Relaxed structures: ZnP2

In ZnP2, one Zn atom in 8 (site 1 of 2) was replaced by Be or Re. All runs used one cell of 24 atoms, in which the atoms and the lattice relaxed.

Be substituting for Zn (site 1 of 2) in ZnP2 (P21/c), 1 in 8, relaxed in r2SCAN:
24
Lattice="0.0007 7.211 -0.0127 -1.6021 -0.0129 7.3165 8.7349 0.0009 -0.0051" pbc="T T T"
P 6.596 0.136 0.45
P 6.522 3.478 0.532
Zn 7.843 5.384 0.747
P 7.945 1.84 0.85
P 2.897 6.706 1.605
Zn 3.038 4.299 1.654
Zn 4.854 0.695 2.015
P 4.995 3.084 2.075
Be 0.035 1.775 2.872
P 0.002 5.445 2.873
P 1.337 7.168 3.115
P 1.274 3.669 3.183
P 5.819 3.448 4.089
P 5.742 0.11 4.163
P 7.19 1.753 4.364
Zn 7.043 5.416 4.424
P 2.132 4.106 5.191
Zn 2.265 6.524 5.256
P 4.237 0.521 5.723
Zn 4.088 2.901 5.666
Zn -0.71 1.811 6.547
P -0.755 5.351 6.538
P 0.652 3.706 6.782
P 0.564 7.064 6.871

Be substituting for Zn (site 1 of 2) in ZnP2 (P21/c), 1 in 8, relaxed in PBEsol:
24
Lattice="0.0009 7.1715 -0.0129 -1.5943 -0.0132 7.2795 8.6804 0.0011 -0.0077" pbc="T T T"
P 6.552 0.133 0.453
P 6.479 3.461 0.522
Zn 7.791 5.354 0.74
P 7.905 1.831 0.849
Zn 3.016 4.275 1.647
P 2.883 6.66 1.596
Zn 4.823 0.688 2.003
P 4.955 3.056 2.063
Be 0.042 1.768 2.858
P -0.008 5.418 2.858
P 1.328 7.137 3.105
P 1.264 3.642 3.158
P 5.704 0.107 4.133
P 5.78 3.43 4.073
P 7.158 1.741 4.338
Zn 6.994 5.386 4.4
P 2.123 4.092 5.162
Zn 2.25 6.489 5.225
Zn 4.062 2.889 5.636
P 4.202 0.529 5.692
Zn -0.709 1.801 6.514
P -0.76 5.319 6.504
P 0.649 3.679 6.754
P 0.562 7.029 6.826

Be substituting for Zn (site 1 of 2) in ZnP2 (P21/c), 1 in 8, relaxed in r2SCAN+SOC:
24
Lattice="0.0007 7.2104 -0.0127 -1.602 -0.0129 7.3164 8.7342 0.0008 -0.0052" pbc="T T T"
P 6.595 0.136 0.45
P 6.522 3.477 0.533
Zn 7.843 5.383 0.747
P 7.944 1.84 0.85
P 2.897 6.705 1.604
Zn 3.038 4.298 1.654
Zn 4.854 0.694 2.015
P 4.994 3.083 2.075
Be 0.035 1.774 2.871
P 0.002 5.444 2.873
P 1.337 7.167 3.114
P 1.274 3.669 3.183
P 5.818 3.448 4.089
P 5.742 0.11 4.163
P 7.19 1.753 4.364
Zn 7.042 5.415 4.423
P 2.132 4.106 5.191
Zn 2.264 6.524 5.255
P 4.236 0.521 5.723
Zn 4.088 2.901 5.666
Zn -0.71 1.811 6.547
P -0.756 5.35 6.538
P 0.651 3.705 6.781
P 0.564 7.064 6.87

Re substituting for Zn (site 1 of 2) in ZnP2 (P21/c), 1 in 8, relaxed in r2SCAN:
24
Lattice="0.0194 7.3338 -0.001 -1.6032 -0.005 7.328 8.7259 0.0234 -0.0083" pbc="T T T"
P 6.573 0.153 0.44
P 6.521 3.545 0.529
Zn 7.816 5.49 0.75
P 7.946 1.873 0.847
Zn 3.085 4.4 1.627
P 2.924 6.805 1.605
Zn 4.843 0.719 2.012
P 5.002 3.123 2.07
Re 0.154 1.863 2.915
P -0.001 5.538 2.878
P 1.352 7.259 3.142
P 1.338 3.825 3.2
P 5.808 3.519 4.084
P 5.691 0.126 4.176
P 7.17 1.78 4.373
Zn 7.013 5.528 4.419
P 2.16 4.241 5.237
Zn 2.268 6.654 5.308
P 4.197 0.565 5.737
Zn 4.083 2.962 5.677
P -0.772 5.451 6.548
Zn -0.664 1.843 6.565
P 0.645 3.803 6.784
P 0.555 7.165 6.902

Re substituting for Zn (site 1 of 2) in ZnP2 (P21/c), 1 in 8, relaxed in PBEsol:
24
Lattice="0.0196 7.2923 0.0058 -1.5906 0.0018 7.2866 8.6804 0.0237 -0.0033" pbc="T T T"
P 6.532 0.146 0.448
P 6.487 3.53 0.523
P 7.905 1.857 0.845
Zn 7.773 5.459 0.756
Zn 3.071 4.374 1.626
P 2.917 6.758 1.605
Zn 4.817 0.716 2.004
P 4.973 3.097 2.063
Re 0.159 1.858 2.897
P -0.004 5.508 2.867
P 1.353 7.226 3.14
P 1.342 3.8 3.191
P 5.661 0.126 4.148
P 5.777 3.509 4.074
P 7.138 1.774 4.353
Zn 6.975 5.501 4.403
P 2.161 4.236 5.22
Zn 2.262 6.623 5.286
Zn 4.064 2.953 5.65
P 4.171 0.576 5.707
Zn -0.653 1.84 6.527
P -0.773 5.427 6.514
P 0.645 3.784 6.76
P 0.559 7.135 6.862

Re substituting for Zn (site 1 of 2) in ZnP2 (P21/c), 1 in 8, relaxed in r2SCAN+SOC:
24
Lattice="0.0175 7.3312 -0.0024 -1.6035 -0.0059 7.3279 8.7301 0.0211 -0.0078" pbc="T T T"
P 6.578 0.152 0.44
P 6.521 3.544 0.526
Zn 7.82 5.486 0.75
P 7.947 1.874 0.844
Zn 3.085 4.396 1.627
P 2.925 6.8 1.604
Zn 4.847 0.717 2.012
P 5.004 3.121 2.069
Re 0.152 1.858 2.915
P -0.001 5.533 2.878
P 1.353 7.253 3.141
P 1.338 3.817 3.198
P 5.807 3.518 4.084
P 5.697 0.125 4.176
P 7.168 1.782 4.377
Zn 7.018 5.524 4.419
P 2.158 4.235 5.236
Zn 2.268 6.648 5.306
P 4.2 0.562 5.736
Zn 4.081 2.959 5.676
P -0.773 5.449 6.548
Zn -0.663 1.842 6.566
P 0.644 3.801 6.784
P 0.555 7.162 6.901
